Relaxed structures: PtPd12In3

One point defect at a time was put into PtPd12In3: Pd vacancy (site 5 of 5); In vacancy (site 2 of 2). The perfect cell has 32 atoms. Its lattice was held, and the atoms relaxed.

PtPd12In3 (P4/mmm), relaxed in r2SCAN:
{"group": "P4/mmm", "cell": {"a": 3.97, "c": 15.941}, "sites": [["In", "1d", 0.5, 0.5, 0.5], ["In", "2h", 0.5, 0.5, 0.2479], ["Pd", "1a", 0, 0, 0], ["Pd", "1b", 0, 0, 0.5], ["Pd", "2g", 0, 0, 0.2465], ["Pd", "4i", 0, 0.5, 0.1223], ["Pd", "4i", 0, 0.5, 0.3733], ["Pt", "1c", 0.5, 0.5, 0]]}

PtPd12In3 (P4/mmm), relaxed in PBEsol:
{"group": "P4/mmm", "cell": {"a": 3.943, "c": 15.811}, "sites": [["In", "1d", 0.5, 0.5, 0.5], ["In", "2h", 0.5, 0.5, 0.248], ["Pd", "1a", 0, 0, 0], ["Pd", "1b", 0, 0, 0.5], ["Pd", "2g", 0, 0, 0.2463], ["Pd", "4i", 0, 0.5, 0.1218], ["Pd", "4i", 0, 0.5, 0.3733], ["Pt", "1c", 0.5, 0.5, 0]]}

A neutral Pd vacancy (site 5 of 5) in PtPd12In3 (P4/mmm), 32-atom cell, relaxed in r2SCAN:
31
Lattice="-3.9701 3.9701 0 -3.9701 -3.9701 0 3.9701 0 15.9413" pbc="T T T"
Pt -1.985 -1.985 0.015
Pd -3.97 0.003 0.015
Pd 0 -0.003 0.015
Pt -1.985 1.985 0.015
Pd -3.97 -1.985 1.971
Pd -5.955 0 1.986
Pd -1.985 0 1.986
Pd -3.97 1.985 1.978
In -2.012 -1.985 3.997
Pd -3.97 -0.026 3.967
Pd 0 0.026 3.967
In -1.958 1.985 3.997
Pd -5.955 0 5.949
Pd -1.985 0 5.949
Pd -3.97 1.985 5.95
In -2.017 -1.985 7.922
Pd -3.97 -0.02 7.931
Pd 0 0.02 7.931
In -1.953 1.985 7.922
Pd 0 -1.985 9.964
Pd -1.985 0 9.953
Pd 1.985 0 9.953
Pd 0 1.985 9.965
In -1.982 -1.985 11.979
Pd -3.97 0 11.996
Pd 0 0 11.996
In -1.988 1.985 11.979
Pd 0 -1.985 14
Pd -1.985 0 13.994
Pd 1.985 0 13.994
Pd 0 1.985 13.991

A neutral Pd vacancy (site 5 of 5) in PtPd12In3 (P4/mmm), 32-atom cell, relaxed in PBEsol:
31
Lattice="-3.9431 3.9431 0 -3.9431 -3.9431 0 3.9431 0 15.8115" pbc="T T T"
Pt -1.971 -1.972 0.015
Pd -3.943 0.003 0.014
Pd 0 -0.003 0.014
Pt -1.972 1.972 0.015
Pd -3.943 -1.972 1.947
Pd -3.943 1.972 1.95
Pd -5.915 0 1.96
Pd -1.972 0 1.96
Pd -3.943 -0.011 3.927
Pd 0 0.011 3.927
In -2.009 -1.972 3.972
In -1.934 1.972 3.972
Pd -5.915 0 5.902
Pd -1.972 0 5.902
Pd -3.943 1.972 5.902
In -2.014 -1.972 7.853
Pd -3.943 -0.005 7.874
Pd 0 0.005 7.874
In -1.929 1.972 7.853
Pd 0 -1.972 9.886
Pd -1.972 0 9.873
Pd 1.972 0 9.873
Pd 0 1.972 9.883
In -1.969 -1.972 11.877
Pd -3.943 -0.001 11.901
Pd 0 0.001 11.901
In -1.974 1.972 11.877
Pd 0 -1.972 13.894
Pd -1.972 0 13.888
Pd 1.972 0 13.888
Pd 0 1.972 13.884

A neutral In vacancy (site 2 of 2) in PtPd12In3 (P4/mmm), 32-atom cell, relaxed in r2SCAN:
{"group": "I4mm", "cell": {"a": 5.615, "c": 31.883}, "sites": [["In", "2a", 0, 0, 0.2484], ["In", "2a", 0, 0, 0.3761], ["In", "2a", 0, 0, 0.6238], ["In", "2a", 0, 0, 0.7469], ["In", "2a", 0, 0, 0.8763], ["Pd", "4b", 0, 0.5, 0.0021], ["Pd", "4b", 0, 0.5, 0.1233], ["Pd", "4b", 0, 0.5, 0.2483], ["Pd", "4b", 0, 0.5, 0.377], ["Pd", "8c", 0.2468, 0.2468, 0.1842], ["Pd", "8c", 0.2468, 0.2468, 0.0632], ["Pd", "8c", 0.2496, 0.2496, 0.4401], ["Pd", "8c", 0.2496, 0.2496, 0.8124], ["Pt", "2a", 0, 0, 0.0016], ["Pt", "2a", 0, 0, 0.5018]]}

A neutral In vacancy (site 2 of 2) in PtPd12In3 (P4/mmm), 32-atom cell, relaxed in PBEsol:
{"group": "I4mm", "cell": {"a": 5.576, "c": 31.623}, "sites": [["In", "2a", 0, 0, 0.2485], ["In", "2a", 0, 0, 0.3759], ["In", "2a", 0, 0, 0.6239], ["In", "2a", 0, 0, 0.7469], ["In", "2a", 0, 0, 0.8762], ["Pd", "4b", 0, 0.5, 0.0021], ["Pd", "4b", 0, 0.5, 0.1233], ["Pd", "4b", 0, 0.5, 0.2482], ["Pd", "4b", 0, 0.5, 0.3771], ["Pd", "8c", 0.2462, 0.2462, 0.184], ["Pd", "8c", 0.2464, 0.2464, 0.0632], ["Pd", "8c", 0.2495, 0.2495, 0.8124], ["Pd", "8c", 0.2495, 0.2495, 0.4404], ["Pt", "2a", 0, 0, 0.0016], ["Pt", "2a", 0, 0, 0.5021]]}
